Relaxed structures: V15PbAl8C8

A second Pb atom was put on V sites at different distances from the first, in Pb-doped V2AlC. All runs used one cell of 32 atoms, in which the atoms and the lattice relaxed.

V15PbAl8C8 (P3m1), relaxed in PBEsol:
{"group": "P3m1", "cell": {"a": 5.793, "c": 13.367}, "sites": [["Al", "1a", 0, 0, 0.2467], ["Al", "1c", "2/3", "1/3", 0.7494], ["Al", "3d", 0.0022, 0.5011, 0.2461], ["Al", "3d", 0.1788, 0.3576, 0.7685], ["C", "1b", "1/3", "2/3", 0.0032], ["C", "1b", "1/3", "2/3", 0.4943], ["C", "3d", 0.332, 0.166, 0.004], ["C", "3d", 0.3405, 0.1703, 0.4863], ["Pb", "1a", 0, 0, 0.6177], ["V", "1a", 0, 0, 0.9184], ["V", "1c", "2/3", "1/3", 0.087], ["V", "1c", "2/3", "1/3", 0.4028], ["V", "3d", 0.1666, 0.3331, 0.0862], ["V", "3d", 0.1673, 0.3346, 0.408], ["V", "3d", 0.5021, 0.0042, 0.9219], ["V", "3d", 0.5048, 0.0096, 0.5725]]}

V7PbAl4C4 (Cm), close pair, relaxed in PBEsol:
{"group": "Cm", "cell": {"a": 9.972, "b": 5.775, "c": 14.997, "beta": 94.83}, "sites": [["Al", "2a", 0.1165, 0, 0.8031], ["Al", "2a", 0.1207, 0.5, 0.8006], ["Al", "2a", 0.3438, 0.5, 0.2362], ["Al", "2a", 0.3443, 0, 0.2362], ["Al", "4b", 0.0914, 0.2494, 0.2357], ["Al", "4b", 0.3757, 0.259, 0.8037], ["C", "2a", 0.034, 0.5, 0.4561], ["C", "2a", 0.0387, 0, 0.4546], ["C", "2a", 0.482, 0.5, 0.0183], ["C", "2a", 0.4825, 0, 0.0184], ["C", "4b", 0.2319, 0.25, 0.0182], ["C", "4b", 0.2844, 0.251, 0.4497], ["Pb", "2a", 0.2803, 0, 0.6537], ["Pb", "2a", 0.3842, 0.5, 0.6062], ["V", "2a", 0.1584, 0.5, 0.0926], ["V", "2a", 0.1585, 0, 0.0927], ["V", "2a", 0.1952, 0.5, 0.3761], ["V", "2a", 0.1973, 0, 0.3777], ["V", "2a", 0.3052, 0.5, 0.9437], ["V", "2a", 0.3065, 0, 0.9446], ["V", "4b", 0.0561, 0.25, 0.9438], ["V", "4b", 0.1351, 0.2539, 0.5183], ["V", "4b", 0.4083, 0.2502, 0.0925], ["V", "4b", 0.443, 0.2501, 0.3827]]}

V7PbAl4C4 (P-6m2), middle pair, relaxed in PBEsol:
{"group": "P-6m2", "cell": {"a": 5.854, "c": 13.705}, "sites": [["Al", "1a", 0, 0, 0], ["Al", "1f", "2/3", "1/3", 0.5], ["Al", "3j", 0.006, 0.503, 0], ["Al", "3k", 0.1917, 0.3834, 0.5], ["C", "2h", "1/3", "2/3", 0.2411], ["C", "6n", 0.3403, 0.1701, 0.2321], ["Pb", "2g", 0, 0, 0.3637], ["V", "2i", "2/3", "1/3", 0.1506], ["V", "6n", 0.1671, 0.3342, 0.1573], ["V", "6n", 0.5061, 0.0121, 0.3147]]}

V7PbAl4C4 (Cm), far pair, relaxed in PBEsol:
{"group": "Cm", "cell": {"a": 9.951, "b": 5.773, "c": 14.64, "beta": 90.05}, "sites": [["Al", "2a", 0.1692, 0.5, 0.25], ["Al", "2a", 0.1692, 0, 0.2497], ["Al", "2a", 0.3123, 0, 0.8086], ["Al", "2a", 0.3134, 0.5, 0.6907], ["Al", "4b", 0.0206, 0.2472, 0.7531], ["Al", "4b", 0.4215, 0.25, 0.2498], ["C", "2a", 0.0011, 0, 0.0249], ["C", "2a", 0.0018, 0.5, 0.4749], ["C", "2a", 0.0045, 0.5, 0.0264], ["C", "2a", 0.0048, 0, 0.4733], ["C", "4b", 0.255, 0.2467, 0.0284], ["C", "4b", 0.2556, 0.253, 0.4712], ["Pb", "2a", 0.1966, 0, 0.626], ["Pb", "2a", 0.1996, 0.5, 0.8733], ["V", "2a", 0.1722, 0, 0.9555], ["V", "2a", 0.1735, 0.5, 0.5437], ["V", "2a", 0.336, 0.5, 0.1023], ["V", "2a", 0.3365, 0, 0.3974], ["V", "2a", 0.3379, 0, 0.107], ["V", "2a", 0.3383, 0.5, 0.3925], ["V", "4b", 0.0874, 0.2519, 0.1016], ["V", "4b", 0.0877, 0.2481, 0.3981], ["V", "4b", 0.4191, 0.2415, 0.9536], ["V", "4b", 0.4197, 0.2581, 0.5461]]}
